Trigonal CaScTeSe from first principles

CaScTeSe was built from CaYTeSe (R3m) by replacing Y by Sc.

Structure relaxed by r2SCAN in our DFT code. Relaxed separately: PBEsol (our DFT code).

Computing times, on virtual CPUs of a shared AMD EPYC server
Method | k-points | One run
r2SCAN (our DFT code) | 10×10×10 | 68 s on 1 CPU
PBEsol (our DFT code) | 10×10×10 | 41 s on 1 CPU
TPSS (VASP) | 10×10×10 | not given
r2SCAN-L (VASP) | 10×10×10 | not given
HSE03 (our DFT code) | 8×8×8 | 48 s on 6 CPUs
HSE06 (our DFT code) | 8×8×8 | 47 s on 6 CPUs
One run is the wall time to compute the 4-atom cell from scratch, at fixed geometry with those k-points, plus any analysis of its bands, orbitals and charges, which differs between methods.

The plasma energy is the unscreened one, from the bands' slopes on the Fermi surface, which was sampled on a fine grid of its own, and not on the k-mesh. It is not the plasmon's energy, which is shifted by transitions between bands. Among metals that have been measured, Drude fits to optical data mostly come within 10% of such values for simple and noble metals. They are up to about 40% lower for transition metals and their compounds, and lower still for strongly correlated ones. The mean over directions is a root mean square. The resistivity is only the part that phonons cause in a perfect, ordered crystal, by the Boltzmann equation with harmonic phonons and no thermal expansion. In tests, half of 74 compounds measured 1.1 to 2 times r2SCAN's value, or 1.2 to 2.1 times PBEsol's, in part from their defects. A quarter measured more, carbides often several times as much, and a few about a third less than was computed. The mean over directions is the inverse of the mean conductivity, and is near a polycrystal's value.

The crystal is trigonal (R3m). Its primitive cell in JSON:
{"lattice_angstrom": [[2.062, 3.5714, 0.0], [-2.062, 3.5714, 0.0], [0.0, -2.381, 6.9336]], "species": ["Ca", "Se", "Sc", "Te"], "fractional": [[0.9998, 0.9998, 0.9995], [0.2523, 0.2523, 0.7568], [0.5146, 0.5146, 0.5438], [0.7641, 0.7641, 0.2923]]}

Property | Method and value
Formation energy (eV/atom) | r2SCAN gives −1.789, PBEsol gives −1.602
Volume per atom (Å³) | r2SCAN gives 25.53, PBEsol gives 24.52
Resistivity from phonons at 300 K (mean over directions), in μΩ cm | r2SCAN gives 44.4, PBEsol gives 39.0
Drude plasma energy (mean over directions), in eV | r2SCAN gives 3.47, PBEsol gives 3.59

It has no band gap in r2SCAN, and the states at the Fermi level are mainly Sc d. It has none in HSE03 or HSE06 either.

At 0 K, r2SCAN finds no imaginary vibration in a supercell of 256 atoms.